Relaxed structures: In2GaP3

A uniaxial stress strained In2GaP3 along [0001]. Positive strain is tensile. Indices refer to the conventional cell of the ordered crystal (P3m1). On the cubic axes of the simpler crystal in which Ga and In aren't told apart, [0001] is of the type <111>. The atoms and the rest of the lattice relaxed, so that the only stress is the imposed one.

In2GaP3 (P3m1), -0.75% uniaxial strain along [0001], relaxed in PBEsol:
{"group": "P3m1", "cell": {"a": 4.06, "c": 9.887}, "sites": [["Ga", "1b", "1/3", "2/3", 0.3333], ["In", "1a", 0, 0, 0.0066], ["In", "1c", "2/3", "1/3", 0.6605], ["P", "1a", 0, 0, 0.2633], ["P", "1b", "1/3", "2/3", 0.5704], ["P", "1c", "2/3", "1/3", 0.9158]]}

In2GaP3 (P3m1), +0.75% uniaxial strain along [0001], relaxed in PBEsol:
{"group": "P3m1", "cell": {"a": 4.046, "c": 10.036}, "sites": [["Ga", "1b", "1/3", "2/3", 0.3342], ["In", "1a", 0, 0, 0.0076], ["In", "1c", "2/3", "1/3", 0.6615], ["P", "1a", 0, 0, 0.2624], ["P", "1b", "1/3", "2/3", 0.5694], ["P", "1c", "2/3", "1/3", 0.9148]]}

In2GaP3 (P3m1), +1.5% uniaxial strain along [0001], relaxed in PBEsol:
{"group": "P3m1", "cell": {"a": 4.039, "c": 10.111}, "sites": [["Ga", "1b", "1/3", "2/3", 0.3347], ["In", "1a", 0, 0, 0.0081], ["In", "1c", "2/3", "1/3", 0.662], ["P", "1a", 0, 0, 0.262], ["P", "1b", "1/3", "2/3", 0.569], ["P", "1c", "2/3", "1/3", 0.9143]]}

In2GaP3 (P3m1), +1.5% uniaxial strain along [0001], other dimensions held, relaxed in PBEsol:
{"group": "P3m1", "cell": {"a": 4.053, "c": 10.111}, "sites": [["Ga", "1b", "1/3", "2/3", 0.3346], ["In", "1a", 0, 0, 0.0078], ["In", "1c", "2/3", "1/3", 0.6618], ["P", "1a", 0, 0, 0.262], ["P", "1b", "1/3", "2/3", 0.5692], ["P", "1c", "2/3", "1/3", 0.9145]]}
